Computed properties of In3V3N8 (P-6)

This crystal was modelled from Ga3V3N8 (P-6; itself made from Si3N4 by substitution) by replacing Ga by In.

How was it computed?
PBEsol: plane-wave DFT (VASP), gave the structure
HSE06: hybrid DFT (our DFT code), at the PBEsol geometry
PET-OMat-S: machine-learned potential, relaxed for itself
r2SCAN: meta-GGA DFT (our DFT code), relaxed for itself

Computing times, on virtual CPUs of a shared Intel Xeon (Granite Rapids) server
Method | k-points | One run
PBEsol (VASP) | 5×5×11 | not given
r2SCAN (our DFT code) | 5×5×11 | 2.5 min on 1 CPU
HSE06 (our DFT code) | 3×3×6 | 6.3 min on 2 CPUs
PET-OMat-S | n/a | under 1 s on 1 CPU
One run is the wall time to compute the 14-atom cell from scratch, at fixed geometry with those k-points, plus any analysis of its bands, orbitals and charges, which differs between methods.

A machine-learned potential finds that this structure, once disturbed, distorts and gains at least 16 meV per atom.

Where are the atoms?
The crystal is hexagonal, P-6 (No. 174), with a = 8.553 Å, c = 3.254 Å. Its sites are N 1d (1/3, 2/3, 1/2), 1e (2/3, 1/3, 0), 3k (0.2830, 0.3115, 1/2), 3j (0.0430, 0.3610, 0); V 3k (0.1608, 0.4216, 1/2); In 3j (0.3994, 0.2477, 0). V has 4 N at 1.72 to 1.87 Å; In has 4 N at 2.02 to 2.22 Å.

What does the calculation predict?
Property | Method and value
Band gap (eV) | PBEsol gives 0.13, HSE06 gives 0.94, r2SCAN gives 0.31
Formation energy (eV/atom) | PBEsol gives −0.299, PET-OMat-S gives −0.229, r2SCAN gives −0.377
Volume per atom (Å³) | PBEsol gives 14.72, PET-OMat-S gives 15.17, r2SCAN gives 14.86
Bulk modulus (GPa) | PET-OMat-S gives 106
Harmonic-mean electron mass (m_e) | r2SCAN gives 2.188
Harmonic-mean hole mass (m_e) | r2SCAN gives 0.96

What is known of its stability?
At 0 K, PET-OMat-S finds it unstable, with imaginary vibration at the zone centre (down to 152i cm⁻¹).